Relaxed structures: Sr2PtPd3Ga4

One point defect at a time was put into Sr2PtPd3Ga4: Pt-on-Ga antisite (site 1 of 3); Ga vacancy (site 3 of 3); Pd vacancy (4-fold site). The perfect cell has 30 atoms. Its lattice was held, and the atoms relaxed.

Sr2PtPd3Ga4 (P-4m2), relaxed in r2SCAN:
{"group": "P-4m2", "cell": {"a": 4.434, "c": 10.124}, "sites": [["Ga", "1c", 0.5, 0.5, 0.5], ["Ga", "1d", 0, 0, 0.5], ["Ga", "2g", 0, 0.5, 0.1208], ["Pd", "1a", 0, 0, 0], ["Pd", "2g", 0, 0.5, 0.3722], ["Pt", "1b", 0.5, 0.5, 0], ["Sr", "2g", 0, 0.5, 0.7541]]}

Sr2PtPd3Ga4 (P-4m2), relaxed in PBEsol:
{"group": "P-4m2", "cell": {"a": 4.384, "c": 10.126}, "sites": [["Ga", "1c", 0.5, 0.5, 0.5], ["Ga", "1d", 0, 0, 0.5], ["Ga", "2g", 0, 0.5, 0.1228], ["Pd", "1a", 0, 0, 0], ["Pd", "2g", 0, 0.5, 0.3716], ["Pt", "1b", 0.5, 0.5, 0], ["Sr", "2g", 0, 0.5, 0.754]]}

A neutral Pt-on-Ga antisite (site 1 of 3) in Sr2PtPd3Ga4 (P-4m2), 30-atom cell, relaxed in r2SCAN:
{"group": "C222", "cell": {"a": 6.271, "b": 18.812, "c": 10.124}, "sites": [["Ga", "2d", 0, 0, 0.5], ["Ga", "4h", 0, 0.1643, 0.5], ["Ga", "4h", 0, 0.343, 0.5], ["Ga", "4k", 0.25, 0.25, 0.1298], ["Ga", "8l", 0.2469, 0.0855, 0.8845], ["Pd", "2a", 0, 0, 0], ["Pd", "4g", 0, 0.3303, 0], ["Pd", "4k", 0.25, 0.25, 0.383], ["Pd", "8l", 0.2338, 0.0852, 0.6366], ["Pt", "2b", 0, 0.5, 0], ["Pt", "2c", 0, 0.5, 0.5], ["Pt", "4g", 0, 0.1705, 0], ["Sr", "4k", 0.25, 0.25, 0.749], ["Sr", "8l", 0.2435, 0.4195, 0.2473]]}

A neutral Pt-on-Ga antisite (site 1 of 3) in Sr2PtPd3Ga4 (P-4m2), 30-atom cell, relaxed in PBEsol:
{"group": "C222", "cell": {"a": 6.2, "b": 18.601, "c": 10.126}, "sites": [["Ga", "2d", 0, 0, 0.5], ["Ga", "4h", 0, 0.1637, 0.5], ["Ga", "4h", 0, 0.3437, 0.5], ["Ga", "4k", 0.25, 0.25, 0.1334], ["Ga", "8l", 0.2472, 0.0858, 0.8834], ["Pd", "2a", 0, 0, 0], ["Pd", "4g", 0, 0.3296, 0], ["Pd", "4k", 0.25, 0.25, 0.384], ["Pd", "8l", 0.2342, 0.0846, 0.6382], ["Pt", "2b", 0, 0.5, 0], ["Pt", "2c", 0, 0.5, 0.5], ["Pt", "4g", 0, 0.1712, 0], ["Sr", "4k", 0.25, 0.25, 0.7477], ["Sr", "8l", 0.2439, 0.4194, 0.2469]]}

A neutral Ga vacancy (site 3 of 3) in Sr2PtPd3Ga4 (P-4m2), 30-atom cell, relaxed in r2SCAN:
29
Lattice="4.434 4.434 0 -8.8681 4.434 0 0 0 10.1243" pbc="T T T"
Pt -2.187 2.216 0.048
Pt 2.187 2.218 0.048
Ga -6.707 4.425 1.183
Ga -2.161 4.444 1.183
Ga 2.217 4.434 1.257
Sr -4.439 2.243 2.392
Sr -4.429 6.625 2.392
Sr 0 2.217 2.631
Pd -6.618 4.4 3.744
Pd -2.25 4.468 3.744
Pd 2.217 4.434 3.813
Ga -0.041 4.63 5.042
Ga -4.393 8.672 5.042
Ga -2.419 2.251 5.052
Ga -4.434 4.434 5.1
Ga -6.449 6.617 5.052
Ga -2.217 6.651 5.089
Pd 0 2.217 5.82
Pd -4.516 2.278 6.522
Pd -4.352 6.59 6.522
Sr 2.217 4.434 7.619
Sr -2.126 4.295 7.702
Sr -6.742 4.574 7.702
Ga 0.037 6.48 9.044
Ga -4.471 6.822 9.044
Pd -0.063 0.404 10.08
Pd 0.063 4.03 10.08
Pd -4.434 4.434 10.057
Pt -2.217 6.651 10.106

A neutral Ga vacancy (site 3 of 3) in Sr2PtPd3Ga4 (P-4m2), 30-atom cell, relaxed in PBEsol:
29
Lattice="4.3842 4.3842 0 -8.7684 4.3842 0 0 0 10.1258" pbc="T T T"
Pt -2.135 2.19 0.034
Pt 2.135 2.195 0.034
Ga -6.629 4.377 1.198
Ga -2.139 4.392 1.198
Ga 2.192 4.384 1.272
Sr -4.382 2.213 2.388
Sr -4.386 6.555 2.388
Sr 0 2.192 2.633
Pd -6.541 4.349 3.729
Pd -2.227 4.42 3.729
Pd 2.192 4.384 3.81
Ga -0.045 4.57 5.045
Ga -4.339 8.583 5.045
Ga -2.383 2.232 5.053
Ga -4.384 4.384 5.099
Ga -6.386 6.537 5.053
Ga -2.192 6.576 5.088
Pd 0 2.192 5.871
Pd -4.464 2.254 6.531
Pd -4.304 6.515 6.531
Sr 2.192 4.384 7.613
Sr -2.104 4.25 7.704
Sr -6.664 4.519 7.704
Ga 0.046 6.405 9.035
Ga -4.43 6.748 9.035
Pd -0.058 0.387 10.072
Pd 0.058 3.997 10.072
Pd -4.384 4.384 10.057
Pt -2.192 6.576 10.107

A neutral Pd vacancy (4-fold site) in Sr2PtPd3Ga4 (P-4m2), 30-atom cell, relaxed in r2SCAN:
{"group": "C222", "cell": {"a": 6.271, "b": 18.812, "c": 10.124}, "sites": [["Ga", "2c", 0, 0.5, 0.5], ["Ga", "2d", 0, 0, 0.5], ["Ga", "4h", 0, 0.1608, 0.5], ["Ga", "4h", 0, 0.3408, 0.5], ["Ga", "4k", 0.25, 0.25, 0.1309], ["Ga", "8l", 0.234, 0.0818, 0.8937], ["Pd", "4g", 0, 0.3326, 0], ["Pd", "4k", 0.25, 0.25, 0.3844], ["Pd", "8l", 0.2454, 0.0802, 0.6383], ["Pt", "2b", 0, 0.5, 0], ["Pt", "4g", 0, 0.1731, 0], ["Sr", "4k", 0.25, 0.25, 0.7481], ["Sr", "8l", 0.2452, 0.4179, 0.2405]]}

A neutral Pd vacancy (4-fold site) in Sr2PtPd3Ga4 (P-4m2), 30-atom cell, relaxed in PBEsol:
{"group": "C222", "cell": {"a": 6.2, "b": 18.601, "c": 10.126}, "sites": [["Ga", "2c", 0, 0.5, 0.5], ["Ga", "2d", 0, 0, 0.5], ["Ga", "4h", 0, 0.1605, 0.5], ["Ga", "4h", 0, 0.3411, 0.5], ["Ga", "4k", 0.25, 0.25, 0.1341], ["Ga", "8l", 0.2293, 0.0811, 0.8939], ["Pd", "4g", 0, 0.3331, 0], ["Pd", "4k", 0.25, 0.25, 0.3847], ["Pd", "8l", 0.245, 0.08, 0.6401], ["Pt", "2b", 0, 0.5, 0], ["Pt", "4g", 0, 0.1745, 0], ["Sr", "4k", 0.25, 0.25, 0.7477], ["Sr", "8l", 0.2429, 0.4177, 0.2406]]}
